Relaxed structures: NbNiGe

In NbNiGe, every Ni atom was replaced by Ti or Pd. Each began in the structure of NbNiGe, and the atoms and the lattice relaxed within its symmetry.

NbNiGe (I4/mmm), relaxed in SOGGA11 (VASP):
{"group": "I4/mmm", "cell": {"a": 3.703, "c": 13.163}, "sites": [["Ge", "4e", 0, 0, 0.3735], ["Nb", "4e", 0, 0, 0.1713], ["Ni", "4c", 0, 0.5, 0]]}

NbNiGe (I4/mmm), relaxed in vdW-DF-cx (VASP):
{"group": "I4/mmm", "cell": {"a": 3.62, "c": 12.916}, "sites": [["Ge", "4e", 0, 0, 0.3774], ["Nb", "4e", 0, 0, 0.1727], ["Ni", "4c", 0, 0.5, 0]]}

NbNiGe (I4/mmm), relaxed in r2SCAN+rVV10 (our DFT code):
{"group": "I4/mmm", "cell": {"a": 3.623, "c": 12.921}, "sites": [["Ge", "4e", 0, 0, 0.3782], ["Nb", "4e", 0, 0, 0.1728], ["Ni", "4c", 0, 0.5, 0]]}

NbTiGe (I4/mmm), relaxed in PBEsol (our DFT code):
{"group": "I4/mmm", "cell": {"a": 3.634, "c": 14.529}, "sites": [["Ge", "4e", 0, 0, 0.3665], ["Nb", "4e", 0, 0, 0.1817], ["Ti", "4c", 0, 0.5, 0]]}

NbTiGe (I4/mmm), relaxed in SOGGA11 (VASP):
{"group": "I4/mmm", "cell": {"a": 3.731, "c": 14.686}, "sites": [["Ge", "4e", 0, 0, 0.3641], ["Nb", "4e", 0, 0, 0.1796], ["Ti", "4c", 0, 0.5, 0]]}

NbTiGe (I4/mmm), relaxed in vdW-DF-cx (VASP):
{"group": "I4/mmm", "cell": {"a": 3.637, "c": 14.55}, "sites": [["Ge", "4e", 0, 0, 0.3665], ["Nb", "4e", 0, 0, 0.1817], ["Ti", "4c", 0, 0.5, 0]]}

NbTiGe (I4/mmm), relaxed in r2SCAN+rVV10 (our DFT code):
{"group": "I4/mmm", "cell": {"a": 3.657, "c": 14.566}, "sites": [["Ge", "4e", 0, 0, 0.3664], ["Nb", "4e", 0, 0, 0.1812], ["Ti", "4c", 0, 0.5, 0]]}

NbTiGe (I4/mmm), relaxed in HSE06 (our DFT code):
{"group": "I4/mmm", "cell": {"a": 3.654, "c": 14.556}, "sites": [["Ge", "4e", 0, 0, 0.3664], ["Nb", "4e", 0, 0, 0.1813], ["Ti", "4c", 0, 0.5, 0]]}

NbPdGe (I4/mmm), relaxed in PBEsol (our DFT code):
{"group": "I4/mmm", "cell": {"a": 3.748, "c": 13.417}, "sites": [["Ge", "4e", 0, 0, 0.368], ["Nb", "4e", 0, 0, 0.1746], ["Pd", "4c", 0, 0.5, 0]]}

NbPdGe (I4/mmm), relaxed in vdW-DF-cx (VASP):
{"group": "I4/mmm", "cell": {"a": 3.753, "c": 13.44}, "sites": [["Ge", "4e", 0, 0, 0.3674], ["Nb", "4e", 0, 0, 0.1743], ["Pd", "4c", 0, 0.5, 0]]}

NbPdGe (I4/mmm), relaxed in r2SCAN+rVV10 (our DFT code):
{"group": "I4/mmm", "cell": {"a": 3.759, "c": 13.468}, "sites": [["Ge", "4e", 0, 0, 0.3681], ["Nb", "4e", 0, 0, 0.175], ["Pd", "4c", 0, 0.5, 0]]}

NbPdGe (I4/mmm), relaxed in HSE06 (our DFT code):
{"group": "I4/mmm", "cell": {"a": 3.758, "c": 13.46}, "sites": [["Ge", "4e", 0, 0, 0.3686], ["Nb", "4e", 0, 0, 0.1758], ["Pd", "4c", 0, 0.5, 0]]}

NbTiGe (I4/mmm), held on the lattice of NbNiGe, relaxed in r2SCAN (our DFT code):
{"group": "I4/mmm", "cell": {"a": 3.634, "c": 12.947}, "sites": [["Ge", "4e", 0, 0, 0.3639], ["Nb", "4e", 0, 0, 0.1731], ["Ti", "4c", 0, 0.5, 0]]}

NbTiGe (I4/mmm), held on the lattice of NbNiGe, relaxed in PBEsol (our DFT code):
{"group": "I4/mmm", "cell": {"a": 3.615, "c": 12.89}, "sites": [["Ge", "4e", 0, 0, 0.364], ["Nb", "4e", 0, 0, 0.1732], ["Ti", "4c", 0, 0.5, 0]]}

NbTiGe (I4/mmm), held on the lattice of NbNiGe, relaxed in vdW-DF-cx (VASP):
{"group": "I4/mmm", "cell": {"a": 3.62, "c": 12.916}, "sites": [["Ge", "4e", 0, 0, 0.3639], ["Nb", "4e", 0, 0, 0.1732], ["Ti", "4c", 0, 0.5, 0]]}

NbTiGe (I4/mmm), held on the lattice of NbNiGe, relaxed in r2SCAN+rVV10 (our DFT code):
{"group": "I4/mmm", "cell": {"a": 3.623, "c": 12.921}, "sites": [["Ge", "4e", 0, 0, 0.3639], ["Nb", "4e", 0, 0, 0.1732], ["Ti", "4c", 0, 0.5, 0]]}

NbTiGe (I4/mmm), held on the lattice of NbNiGe, relaxed in HSE06 (our DFT code):
{"group": "I4/mmm", "cell": {"a": 3.619, "c": 12.942}, "sites": [["Ge", "4e", 0, 0, 0.3642], ["Nb", "4e", 0, 0, 0.1734], ["Ti", "4c", 0, 0.5, 0]]}
